Relaxed structures: Ti2W3Ni

In Ti2W3Ni at 8 GPa, every Ti atom was replaced by Nb, Hf or Ta. Each began in the structure of Ti2W3Ni, and the atoms and the lattice relaxed at 8 GPa within its symmetry.

Ti2W3Ni (C2), at 8 GPa, relaxed in HSE12s:
{"group": "C2", "cell": {"a": 5.217, "b": 7.93, "c": 4.941, "beta": 119.64}, "sites": [["Ni", "2a", 0, 0.649, 0], ["Ti", "2b", 0, 0.1799, 0.5], ["Ti", "2b", 0, 0.5228, 0.5], ["W", "2a", 0, 0.318, 0], ["W", "2a", 0, 0.9803, 0], ["W", "2b", 0, 0.85, 0.5]]}

Nb2W3Ni (C2), at 8 GPa, relaxed in r2SCAN:
{"group": "C2", "cell": {"a": 5.233, "b": 7.952, "c": 5.181, "beta": 120.33}, "sites": [["Nb", "2b", 0, 0.2089, 0.5], ["Nb", "2b", 0, 0.5408, 0.5], ["Ni", "2a", 0, 0.6251, 0], ["W", "2a", 0, 0.2934, 0], ["W", "2a", 0, 0.9569, 0], ["W", "2b", 0, 0.8749, 0.5]]}

Nb2W3Ni (C2), at 8 GPa, relaxed in PBEsol:
{"group": "C2", "cell": {"a": 5.185, "b": 7.909, "c": 5.158, "beta": 120.17}, "sites": [["Nb", "2b", 0, 0.2086, 0.5], ["Nb", "2b", 0, 0.5411, 0.5], ["Ni", "2a", 0, 0.6251, 0], ["W", "2a", 0, 0.2934, 0], ["W", "2a", 0, 0.9569, 0], ["W", "2b", 0, 0.8749, 0.5]]}

Nb2W3Ni (C2), at 8 GPa, relaxed in HSE06:
{"group": "C2", "cell": {"a": 5.24, "b": 7.952, "c": 5.159, "beta": 120.5}, "sites": [["Nb", "2b", 0, 0.2097, 0.5], ["Nb", "2b", 0, 0.5403, 0.5], ["Ni", "2a", 0, 0.6251, 0], ["W", "2a", 0, 0.2924, 0], ["W", "2a", 0, 0.9574, 0], ["W", "2b", 0, 0.875, 0.5]]}

Nb2W3Ni (C2), at 8 GPa, relaxed in HSE12s:
{"group": "C2", "cell": {"a": 5.24, "b": 7.942, "c": 5.153, "beta": 120.55}, "sites": [["Nb", "2b", 0, 0.2101, 0.5], ["Nb", "2b", 0, 0.54, 0.5], ["Ni", "2a", 0, 0.6251, 0], ["W", "2a", 0, 0.2926, 0], ["W", "2a", 0, 0.9572, 0], ["W", "2b", 0, 0.8751, 0.5]]}

Hf2W3Ni (C2), at 8 GPa, relaxed in r2SCAN:
{"group": "C2", "cell": {"a": 5.346, "b": 8.242, "c": 5.136, "beta": 120.19}, "sites": [["Hf", "2b", 0, 0.1907, 0.5], ["Hf", "2b", 0, 0.5325, 0.5], ["Ni", "2a", 0, 0.6385, 0], ["W", "2a", 0, 0.3117, 0], ["W", "2a", 0, 0.9655, 0], ["W", "2b", 0, 0.8611, 0.5]]}

Hf2W3Ni (C2), at 8 GPa, relaxed in PBEsol:
{"group": "C2", "cell": {"a": 5.272, "b": 8.189, "c": 5.138, "beta": 120.05}, "sites": [["Hf", "2b", 0, 0.1956, 0.5], ["Hf", "2b", 0, 0.5357, 0.5], ["Ni", "2a", 0, 0.6336, 0], ["W", "2a", 0, 0.3082, 0], ["W", "2a", 0, 0.9617, 0], ["W", "2b", 0, 0.8652, 0.5]]}

Hf2W3Ni (C2), at 8 GPa, relaxed in HSE06:
{"group": "C2", "cell": {"a": 5.399, "b": 8.289, "c": 5.079, "beta": 120.18}, "sites": [["Hf", "2b", 0, 0.1858, 0.5], ["Hf", "2b", 0, 0.5292, 0.5], ["Ni", "2a", 0, 0.6452, 0], ["W", "2a", 0, 0.3133, 0], ["W", "2a", 0, 0.9693, 0], ["W", "2b", 0, 0.8572, 0.5]]}

Hf2W3Ni (C2), at 8 GPa, relaxed in HSE12s:
{"group": "C2", "cell": {"a": 5.419, "b": 8.286, "c": 5.059, "beta": 120.17}, "sites": [["Hf", "2b", 0, 0.1837, 0.5], ["Hf", "2b", 0, 0.5281, 0.5], ["Ni", "2a", 0, 0.6487, 0], ["W", "2a", 0, 0.3135, 0], ["W", "2a", 0, 0.9701, 0], ["W", "2b", 0, 0.856, 0.5]]}

Ta2W3Ni (C2), at 8 GPa, relaxed in r2SCAN:
{"group": "C2", "cell": {"a": 5.201, "b": 8.282, "c": 4.837, "beta": 116.55}, "sites": [["Ni", "2a", 0, 0.6644, 0], ["Ta", "2b", 0, 0.1692, 0.5], ["Ta", "2b", 0, 0.5126, 0.5], ["W", "2a", 0, 0.3313, 0], ["W", "2a", 0, 0.9882, 0], ["W", "2b", 0, 0.8344, 0.5]]}

Ta2W3Ni (C2), at 8 GPa, relaxed in HSE06:
{"group": "C2", "cell": {"a": 5.225, "b": 8.254, "c": 4.849, "beta": 117.03}, "sites": [["Ni", "2a", 0, 0.6623, 0], ["Ta", "2b", 0, 0.1703, 0.5], ["Ta", "2b", 0, 0.5141, 0.5], ["W", "2a", 0, 0.3301, 0], ["W", "2a", 0, 0.9863, 0], ["W", "2b", 0, 0.837, 0.5]]}

Ta2W3Ni (C2), at 8 GPa, relaxed in HSE12s:
{"group": "C2", "cell": {"a": 5.24, "b": 8.237, "c": 4.848, "beta": 117.32}, "sites": [["Ni", "2a", 0, 0.6621, 0], ["Ta", "2b", 0, 0.1701, 0.5], ["Ta", "2b", 0, 0.5138, 0.5], ["W", "2a", 0, 0.3306, 0], ["W", "2a", 0, 0.9861, 0], ["W", "2b", 0, 0.8374, 0.5]]}
